Relaxed structures: ZrSn2S2Se4

In ZrSn2S2Se4, every Sn atom was replaced by Ti, V, Hf or Pt. Each began in the structure of ZrSn2S2Se4, and the atoms and the lattice relaxed within its symmetry.

ZrSn2S2Se4 (C2/m), relaxed in r2SCAN+rVV10:
{"group": "C2/m", "cell": {"a": 14.154, "b": 3.757, "c": 8.851, "beta": 104.85}, "sites": [["S", "4i", 0.1457, 0, 0.0229], ["Se", "4i", 0.0273, 0.5, 0.2976], ["Se", "4i", 0.1973, 0, 0.6347], ["Sn", "4i", 0.1691, 0.5, 0.8359], ["Zr", "2c", 0, 0, 0.5]]}

ZrTi2S2Se4 (C2/m), relaxed in rVV10:
{"group": "C2/m", "cell": {"a": 13.689, "b": 3.618, "c": 8.626, "beta": 106.29}, "sites": [["S", "4i", 0.1465, 0, 0.0201], ["Se", "4i", 0.0254, 0.5, 0.2828], ["Se", "4i", 0.203, 0, 0.6432], ["Ti", "4i", 0.1731, 0.5, 0.8442], ["Zr", "2c", 0, 0, 0.5]]}

ZrV2S2Se4 (C2/m), spin-polarized, relaxed in rVV10:
{"group": "C2/m", "cell": {"a": 13.658, "b": 3.516, "c": 8.513, "beta": 107.68}, "sites": [["S", "4i", 0.1436, 0, 0.0195], ["Se", "4i", 0.024, 0.5, 0.2777], ["Se", "4i", 0.2058, 0, 0.6487], ["V", "4i", 0.1816, 0.5, 0.8532], ["Zr", "2c", 0, 0, 0.5]]}

ZrHf2S2Se4 (C2/m), relaxed in r2SCAN+rVV10:
{"group": "C2/m", "cell": {"a": 13.884, "b": 3.723, "c": 8.855, "beta": 105.63}, "sites": [["Hf", "4i", 0.1684, 0.5, 0.839], ["S", "4i", 0.1456, 0, 0.0218], ["Se", "4i", 0.0278, 0.5, 0.2971], ["Se", "4i", 0.1978, 0, 0.6391], ["Zr", "2c", 0, 0, 0.5]]}

ZrPt2S2Se4 (C2/m), unstable to distortion according to a learned potential, relaxed in r2SCAN+rVV10:
{"group": "C2/m", "cell": {"a": 13.903, "b": 3.679, "c": 8.049, "beta": 105.49}, "sites": [["Pt", "4i", 0.1697, 0.5, 0.834], ["S", "4i", 0.1581, 0, 0.0219], ["Se", "4i", 0.022, 0.5, 0.272], ["Se", "4i", 0.1998, 0, 0.6394], ["Zr", "2c", 0, 0, 0.5]]}

ZrPt2S2Se4 (C2/m), unstable to distortion according to a learned potential, relaxed in rVV10:
{"group": "C2/m", "cell": {"a": 13.755, "b": 3.745, "c": 8.141, "beta": 104.02}, "sites": [["Pt", "4i", 0.17, 0.5, 0.8331], ["S", "4i", 0.155, 0, 0.0214], ["Se", "4i", 0.0261, 0.5, 0.2736], ["Se", "4i", 0.2023, 0, 0.6363], ["Zr", "2c", 0, 0, 0.5]]}

ZrPt2S2Se4 (C2/m), held on the lattice of ZrSn2S2Se4, relaxed in r2SCAN+rVV10:
{"group": "C2/m", "cell": {"a": 14.154, "b": 3.759, "c": 8.849, "beta": 104.86}, "sites": [["Pt", "4i", 0.172, 0.5, 0.8428], ["S", "4i", 0.1604, 0, 0.0131], ["Se", "4i", 0.0147, 0.5, 0.2874], ["Se", "4i", 0.1958, 0, 0.6626], ["Zr", "2c", 0, 0, 0.5]]}

ZrPt2S2Se4 (C2/m), held on the lattice of ZrSn2S2Se4, relaxed in rVV10:
{"group": "C2/m", "cell": {"a": 14.072, "b": 3.828, "c": 8.841, "beta": 102.33}, "sites": [["Pt", "4i", 0.1722, 0.5, 0.8422], ["S", "4i", 0.1585, 0, 0.0164], ["Se", "4i", 0.0173, 0.5, 0.2848], ["Se", "4i", 0.197, 0, 0.6555], ["Zr", "2c", 0, 0, 0.5]]}
